Relaxed structures: TaCo3

In TaCo3, one Co atom in 24 (site 3 of 3) was replaced by Ni, Pd or Ir. All runs used one cell of 32 atoms, in which the atoms and the lattice relaxed.

TaCo3 (I4/mmm), relaxed in r2SCAN+rVV10:
{"group": "I4/mmm", "cell": {"a": 3.599, "c": 14.353}, "sites": [["Co", "4c", 0, 0.5, 0], ["Co", "4d", 0, 0.5, 0.25], ["Co", "4e", 0, 0, 0.3763], ["Ta", "4e", 0, 0, 0.1258]]}

TaCo3 (started in I4/mmm), relaxed in HSE06:
{"group": "C2/m", "cell": {"a": 5.094, "b": 5.095, "c": 7.599, "beta": 109.57}, "sites": [["Co", "4e", 0.25, 0.25, 0], ["Co", "4h", 0, 0.2502, 0.5], ["Co", "4i", 0.1229, 0.5, 0.2461], ["Ta", "4i", 0.1268, 0, 0.2537]]}

Ni substituting for Co (site 3 of 3) in TaCo3 (I4/mmm), 1 in 24, relaxed in r2SCAN:
32
Lattice="-7.2317 0.0001 0 -0.0001 7.2317 0 1.8079 1.8079 -7.1791" pbc="T T T"
Co -1.809 3.617 -7.178
Co -3.615 5.423 -7.178
Co -0.002 5.424 -7.177
Co -1.808 7.23 -7.177
Ta -5.423 1.808 -5.378
Ta -1.808 1.808 -5.365
Co -3.616 3.616 -5.405
Co 0 3.616 -5.411
Ta -5.423 5.424 -5.365
Ta -1.808 5.424 -5.363
Co -3.616 7.232 -5.411
Co 0.001 7.232 -5.41
Co -3.621 1.808 -3.59
Co 0.005 1.81 -3.59
Co -5.424 3.611 -3.59
Co -1.808 3.604 -3.589
Co -3.628 5.423 -3.589
Co 0.012 5.422 -3.589
Co -5.422 7.237 -3.59
Co -1.81 7.244 -3.589
Co -5.424 1.808 -1.773
Co -1.808 1.808 -1.775
Ta -3.626 3.606 -1.807
Ta 0.01 3.606 -1.809
Co -5.424 5.424 -1.775
Ni -1.808 5.424 -1.77
Ta -3.626 7.241 -1.809
Ta 0.01 7.241 -1.81
Co -5.423 0.001 -0.001
Co -1.809 0 0
Co -7.231 1.809 -0.001
Co 0 5.423 0

Ni substituting for Co (site 3 of 3) in TaCo3 (I4/mmm), 1 in 24, relaxed in PBEsol:
32
Lattice="-7.2019 0 0 0 7.2019 0 1.8005 1.8005 -7.1693" pbc="T T T"
Co -0.001 1.801 -7.168
Co -1.801 3.602 -7.168
Co -3.6 5.401 -7.168
Co -0.001 5.401 -7.167
Co -5.401 7.201 -7.168
Co -1.801 7.201 -7.167
Ta -5.401 1.801 -5.377
Ta -1.801 1.801 -5.365
Co -3.601 3.601 -5.396
Co 0 3.601 -5.401
Ta -5.401 5.401 -5.365
Ta -1.801 5.401 -5.363
Co -3.601 7.202 -5.401
Co 0.001 7.202 -5.401
Co -3.606 1.801 -3.585
Co 0.006 1.802 -3.585
Co -5.401 3.596 -3.585
Co -1.801 3.591 -3.584
Co -3.611 5.401 -3.584
Co 0.011 5.4 -3.585
Co -5.4 7.207 -3.585
Co -1.802 7.213 -3.585
Co -5.402 1.8 -1.773
Co -1.8 1.8 -1.775
Ta -3.61 3.592 -1.798
Ta 0.009 3.592 -1.8
Co -5.401 5.402 -1.775
Ni -1.801 5.401 -1.77
Ta -3.61 7.211 -1.8
Ta 0.009 7.211 -1.801
Co -5.401 0 -0.001
Co 0 1.801 -0.001

Ni substituting for Co (site 3 of 3) in TaCo3 (I4/mmm), 1 in 24, relaxed in r2SCAN+rVV10:
32
Lattice="-7.2103 0.0001 0 -0.0001 7.2103 0 1.8026 1.8026 -7.1586" pbc="T T T"
Co -1.804 3.606 -7.157
Co -3.604 5.407 -7.157
Co -0.002 5.408 -7.156
Co -1.803 7.209 -7.156
Ta -5.407 1.803 -5.363
Ta -1.803 1.803 -5.351
Co -3.605 3.605 -5.389
Co 0 3.605 -5.395
Ta -5.407 5.407 -5.351
Co -3.605 7.211 -5.395
Co 0.001 7.211 -5.394
Ta -1.803 5.407 -5.349
Co -3.61 1.803 -3.58
Co 0.005 1.805 -3.58
Co -5.408 3.6 -3.58
Co -1.803 3.594 -3.578
Co -3.616 5.407 -3.578
Co 0.011 5.406 -3.579
Co -5.406 7.216 -3.58
Co -1.805 7.222 -3.579
Co -5.408 1.802 -1.769
Co -1.803 1.802 -1.771
Ta -3.615 3.596 -1.802
Ta 0.009 3.596 -1.803
Co -5.408 5.408 -1.771
Ni -1.803 5.408 -1.765
Ta -3.615 7.219 -1.803
Ta 0.009 7.22 -1.804
Co -5.407 0.001 -0.001
Co -1.804 0 0
Co -7.209 1.804 -0.001
Co 0 5.407 0

Ni substituting for Co (site 3 of 3) in TaCo3 (I4/mmm), 1 in 24, relaxed in HSE06:
32
Lattice="-7.2155 0.0004 -0.0003 -0.0004 7.2155 0.0003 1.8035 1.8035 -7.1469" pbc="T T T"
Co -0.003 5.412 -7.144
Co -1.804 7.213 -7.144
Co -3.611 3.605 -5.389
Co 0.001 3.605 -5.395
Co -3.611 7.216 -5.395
Co 0.001 7.217 -5.396
Ta -5.412 1.804 -5.344
Ta -1.805 1.804 -5.321
Ta -5.412 5.411 -5.321
Ta -1.805 5.411 -5.329
Co -3.618 1.805 -3.575
Co 0.009 1.805 -3.576
Co -5.411 3.597 -3.575
Co -1.803 3.599 -3.569
Co -3.617 5.412 -3.569
Co 0.007 5.411 -3.572
Co -5.411 7.224 -3.576
Co -1.805 7.223 -3.572
Co -5.411 1.805 -1.755
Co -1.803 1.805 -1.759
Ta -3.618 3.598 -1.814
Ta 0.01 3.598 -1.815
Co -5.411 5.412 -1.759
Ta -3.618 7.226 -1.815
Ta 0.01 7.226 -1.817
Ni -1.804 5.412 -1.747
Co -5.411 0.002 -0.005
Co -3.609 1.806 0
Co 0.002 1.804 -0.005
Co -5.41 3.607 0
Co -0.002 5.411 -0.002
Co -1.804 7.214 -0.002

Pd substituting for Co (site 3 of 3) in TaCo3 (I4/mmm), 1 in 24, spin-polarized, relaxed in r2SCAN (doubtful: the cells may be in different spin or electronic states, so their differences needn't come from the stated change):
32
Lattice="-7.3163 0 0 0 7.3163 0 1.8291 1.8291 -7.2402" pbc="T T T"
Co -3.657 1.838 -7.231
Co -0.002 1.868 -7.228
Co -5.478 3.66 -7.231
Co -1.838 3.663 -7.227
Co -0.006 5.449 -7.224
Co -3.653 5.478 -7.227
Co -5.448 7.314 -7.228
Co -1.867 7.311 -7.224
Ta -5.484 1.832 -5.467
Ta -1.832 1.83 -5.457
Ta -5.486 5.485 -5.457
Co -3.653 3.663 -5.409
Co -0.005 3.663 -5.422
Ta -1.83 5.487 -5.426
Co -3.654 7.312 -5.422
Co -0.004 7.312 -5.445
Co -3.684 1.825 -3.64
Co 0.025 1.823 -3.646
Co -5.492 3.633 -3.64
Co -1.825 3.614 -3.635
Co -3.703 5.491 -3.635
Co 0.044 5.493 -3.639
Co -5.493 7.341 -3.646
Co -1.823 7.361 -3.639
Co -5.488 1.829 -1.781
Co -1.829 1.829 -1.805
Ta -3.711 3.605 -1.802
Ta 0.054 3.606 -1.795
Co -5.487 5.488 -1.805
Pd -1.83 5.487 -1.785
Ta -3.711 7.37 -1.795
Ta 0.052 7.369 -1.793

Pd substituting for Co (site 3 of 3) in TaCo3 (I4/mmm), 1 in 24, spin-polarized, relaxed in PBEsol (doubtful: the cells may be in different spin or electronic states, so their differences needn't come from the stated change):
32
Lattice="-7.2568 -0.0003 -0.0002 0.0003 7.2568 0.0002 1.8141 1.8141 -7.185" pbc="T T T"
Co -3.631 1.818 -7.179
Co 0.003 1.85 -7.17
Co -5.438 3.625 -7.179
Co -1.819 3.634 -7.175
Co -3.623 5.438 -7.175
Co -0.007 5.407 -7.166
Co -1.849 7.25 -7.166
Co -5.407 7.26 -7.17
Ta -5.444 1.812 -5.393
Ta -1.813 1.813 -5.401
Co -3.627 3.63 -5.39
Co -0.001 3.63 -5.39
Ta -5.444 5.444 -5.401
Ta -1.813 5.444 -5.367
Co -3.627 7.255 -5.39
Co -0.001 7.255 -5.407
Co -3.633 1.814 -3.599
Co 0.004 1.815 -3.6
Co -5.442 3.624 -3.599
Co -1.814 3.584 -3.611
Co -3.673 5.442 -3.611
Co 0.044 5.443 -3.611
Co -5.442 7.261 -3.6
Co -1.814 7.3 -3.611
Co -5.442 1.814 -1.785
Co -1.815 1.815 -1.793
Ta -3.674 3.582 -1.797
Ta 0.046 3.583 -1.793
Co -5.442 5.442 -1.793
Pd -1.815 5.442 -1.782
Ta -3.674 7.303 -1.793
Ta 0.046 7.302 -1.8

Pd substituting for Co (site 3 of 3) in TaCo3 (I4/mmm), 1 in 24, spin-polarized, relaxed in r2SCAN+rVV10 (doubtful: the cells may be in different spin or electronic states, so their differences needn't come from the stated change):
32
Lattice="-7.2949 0 0.0002 0 7.2949 -0.0002 1.824 1.824 -7.2139" pbc="T T T"
Co -3.644 1.832 -7.205
Co -0.004 1.862 -7.204
Co -5.463 3.651 -7.205
Co -1.832 3.654 -7.198
Co -0.007 5.434 -7.198
Co -3.641 5.462 -7.198
Co -5.433 7.291 -7.204
Co -1.861 7.288 -7.198
Ta -5.466 1.828 -5.463
Ta -1.827 1.822 -5.433
Co -3.642 3.653 -5.385
Co -0.005 3.65 -5.401
Ta -5.473 5.468 -5.433
Ta -1.821 5.474 -5.391
Co -3.645 7.29 -5.401
Co -0.002 7.292 -5.427
Co -3.684 1.816 -3.63
Co 0.038 1.815 -3.635
Co -5.479 3.611 -3.63
Co -1.816 3.594 -3.621
Co -3.701 5.479 -3.621
Co 0.053 5.48 -3.623
Co -5.48 7.333 -3.635
Co -1.815 7.348 -3.623
Co -5.472 1.823 -1.769
Co -1.823 1.825 -1.8
Ta -3.701 3.594 -1.799
Ta 0.054 3.598 -1.789
Co -5.47 5.472 -1.8
Pd -1.826 5.469 -1.784
Ta -3.697 7.349 -1.789
Ta 0.049 7.344 -1.784

Ir substituting for Co (site 3 of 3) in TaCo3 (I4/mmm), 1 in 24, relaxed in r2SCAN:
32
Lattice="-7.2532 0 0 0 7.2532 0 1.8133 1.8133 -7.2222" pbc="T T T"
Co -3.629 1.814 -7.212
Co 0.003 1.84 -7.204
Co -5.44 3.624 -7.212
Co -1.813 3.629 -7.212
Co -3.624 5.44 -7.212
Co -0.003 5.413 -7.204
Co -5.413 7.256 -7.204
Co -1.84 7.251 -7.204
Ta -5.441 1.812 -5.396
Ta -1.812 1.812 -5.417
Co -3.625 3.628 -5.438
Co -0.001 3.627 -5.43
Ta -5.441 5.441 -5.417
Ta -1.812 5.441 -5.395
Co -3.626 7.253 -5.43
Co 0 7.253 -5.434
Co -3.62 1.812 -3.618
Co -0.007 1.811 -3.619
Co -5.441 3.633 -3.618
Co -1.812 3.604 -3.633
Co -3.649 5.441 -3.633
Co 0.022 5.442 -3.633
Co -5.442 7.247 -3.619
Co -1.811 7.275 -3.633
Co -5.44 1.813 -1.785
Co -1.814 1.814 -1.786
Ta -3.664 3.59 -1.822
Ta 0.037 3.59 -1.816
Co -5.44 5.439 -1.786
Ir -1.814 5.439 -1.789
Ta -3.664 7.29 -1.816
Ta 0.037 7.29 -1.817

Ir substituting for Co (site 3 of 3) in TaCo3 (I4/mmm), 1 in 24, relaxed in PBEsol:
32
Lattice="-7.2277 0.0001 -0.0001 -0.0001 7.2277 0.0001 1.8068 1.8068 -7.2073" pbc="T T T"
Co -3.617 1.807 -7.196
Co 0.003 1.835 -7.193
Co -5.42 3.611 -7.196
Co -1.808 3.617 -7.196
Co -3.611 5.42 -7.196
Co -0.003 5.393 -7.192
Co -5.393 7.231 -7.193
Co -1.835 7.224 -7.192
Ta -5.422 1.805 -5.39
Ta -1.806 1.805 -5.415
Co -3.613 3.615 -5.423
Co -0.001 3.615 -5.415
Ta -5.422 5.422 -5.415
Ta -1.806 5.422 -5.388
Co -3.613 7.227 -5.415
Co -0.001 7.227 -5.421
Co -3.607 1.806 -3.612
Co -0.007 1.805 -3.612
Co -5.422 3.621 -3.612
Co -1.806 3.591 -3.622
Co -3.637 5.422 -3.622
Co 0.023 5.423 -3.622
Co -5.423 7.221 -3.612
Co -1.805 7.251 -3.622
Co -5.421 1.807 -1.785
Co -1.808 1.807 -1.785
Ta -3.653 3.575 -1.812
Ta 0.039 3.575 -1.804
Co -5.42 5.42 -1.785
Ir -1.808 5.42 -1.789
Ta -3.653 7.266 -1.804
Ta 0.038 7.266 -1.807

Ir substituting for Co (site 3 of 3) in TaCo3 (I4/mmm), 1 in 24, relaxed in r2SCAN+rVV10:
32
Lattice="-7.231 0 0 0 7.231 0 1.8077 1.8077 -7.2028" pbc="T T T"
Co -3.618 1.808 -7.192
Co 0.003 1.835 -7.185
Co -5.423 3.613 -7.192
Co -1.808 3.619 -7.193
Co -3.612 5.423 -7.193
Co -0.003 5.396 -7.185
Co -5.396 7.234 -7.185
Co -1.835 7.228 -7.185
Ta -5.424 1.807 -5.382
Ta -1.807 1.807 -5.404
Co -3.614 3.617 -5.423
Co -0.001 3.616 -5.415
Ta -5.424 5.424 -5.404
Ta -1.807 5.424 -5.381
Co -3.615 7.23 -5.415
Co -0.001 7.23 -5.42
Co -3.609 1.806 -3.609
Co -0.007 1.805 -3.609
Co -5.425 3.622 -3.609
Co -1.807 3.593 -3.623
Co -3.638 5.424 -3.623
Co 0.023 5.426 -3.623
Co -5.426 7.224 -3.609
Co -1.805 7.254 -3.623
Co -5.423 1.808 -1.781
Co -1.808 1.808 -1.781
Ta -3.653 3.578 -1.816
Ta 0.037 3.578 -1.81
Co -5.423 5.423 -1.781
Ir -1.808 5.423 -1.785
Ta -3.653 7.268 -1.81
Ta 0.037 7.268 -1.811

Ir substituting for Co (site 3 of 3) in TaCo3 (I4/mmm), 1 in 24, relaxed in HSE06:
32
Lattice="-7.2375 0.0001 -0.0006 -0.0001 7.2375 0.0006 1.8087 1.8087 -7.1881" pbc="T T T"
Co -3.621 1.811 -7.179
Co 0.001 1.835 -7.164
Co -5.427 3.617 -7.179
Co -1.811 3.62 -7.182
Co -3.618 5.426 -7.182
Co -0.002 5.401 -7.167
Co -5.403 7.239 -7.164
Co -1.837 7.235 -7.167
Ta -5.429 1.809 -5.359
Ta -1.81 1.809 -5.371
Co -3.618 3.619 -5.423
Co -0.002 3.618 -5.414
Ta -5.429 5.428 -5.371
Ta -1.81 5.428 -5.362
Co -3.619 7.235 -5.414
Co -0.002 7.236 -5.417
Co -3.617 1.808 -3.596
Co -0.005 1.808 -3.596
Co -5.429 3.621 -3.596
Co -1.808 3.603 -3.621
Co -3.635 5.43 -3.621
Co 0.013 5.432 -3.621
Co -5.43 7.233 -3.596
Co -1.805 7.251 -3.621
Co -5.428 1.81 -1.768
Co -1.809 1.81 -1.77
Ta -3.652 3.585 -1.828
Ta 0.034 3.585 -1.824
Co -5.428 5.429 -1.77
Ir -1.809 5.429 -1.775
Ta -3.653 7.271 -1.824
Ta 0.034 7.271 -1.821
